Computed properties of Sn7STe6 (R-3m)

This crystal was derived from Pb7STe6 (R-3m; itself made from PbTe by substitution) by replacing Pb by Sn.

Method
Structure relaxed by r2SCAN in our DFT code. Also run on that structure: the hybrid HSE06 (our DFT code) and the hybrid revPBE0+SOC (our DFT code). Relaxed separately: PBEsol (our DFT code).

Computing times, on virtual CPUs of a shared AMD EPYC server
Method | k-points | One run
r2SCAN (our DFT code) | 7×7×7 | 1.8 min on 2 CPUs
r2SCAN (VASP) | 7×7×7 | not given
PBEsol (our DFT code) | 7×7×7 | 68 s on 2 CPUs
HSE06 (our DFT code) | 4×4×4 | 51 s on 8 CPUs
revPBE0+SOC (our DFT code) | 4×4×4 | 5 min on 16 CPUs
One run is the wall time to compute the 14-atom cell from scratch, at fixed geometry with those k-points, plus any analysis of its bands, orbitals and charges, which differs between methods.

The formation energy's elemental references include the S8 molecule. revPBE0 is a global hybrid on revPBE. revPBE0 typically makes a semiconductor's gap 0.6 eV too wide. A review of the runs doubts the band gap from revPBE0+SOC (our DFT code), as the run may have ended in a false, metastable or unconverged electronic or spin state. A review of the runs doubts the band gap from revPBE0+SOC (our DFT code), as the k-mesh, or the interpolation on it, may be too coarse.

Structure
The crystal is trigonal (R-3m). Its primitive cell in POSCAR format:
Sn7STe6
1.0
2.226 3.8556 0
-2.226 3.8556 0
0 -2.5704 25.3374
S Te Sn
1 6 7
Direct
0.5 0.5 0.5
0.6422 0.6422 0.9266
0.9266 0.9266 0.7797
0.2108 0.2108 0.6325
0.7892 0.7892 0.3675
0.0734 0.0734 0.2203
0.3578 0.3578 0.0734
0.2843 0.2843 0.853
0.5686 0.5686 0.7059
0.8529 0.8529 0.5586
0.1471 0.1471 0.4414
0.4314 0.4314 0.2941
0.7157 0.7157 0.147
0 0 0

Properties
Property | Method and value
Band gap (eV) | r2SCAN gives 0.02, HSE06 gives 0.12, PBEsol gives 0.00, revPBE0+SOC gives 0.12
Formation energy (eV/atom) | r2SCAN gives −0.274, PBEsol gives −0.311
Volume per atom (Å³) | r2SCAN gives 31.07, PBEsol gives 29.88
Bulk modulus (GPa) | PBEsol gives 49
Shear modulus (GPa) | PBEsol gives 29
Debye temperature from elasticity (K) | PBEsol gives 227

The r2SCAN gap is so narrow that the bands may be crossed or inverted.

Stability
The polar vibrations of monochalcogenides of Ge, Sn or Pb are sensitive to the pseudopotential, the basis and, with a narrow gap or none, the k-mesh. Under one functional, two programs can differ on them by tens of cm⁻¹, and even on whether the cell is stable, so a difference between methods needn't come from the functional. At 0 K, r2SCAN finds it unstable, with imaginary vibration at the zone centre (down to 68i cm⁻¹).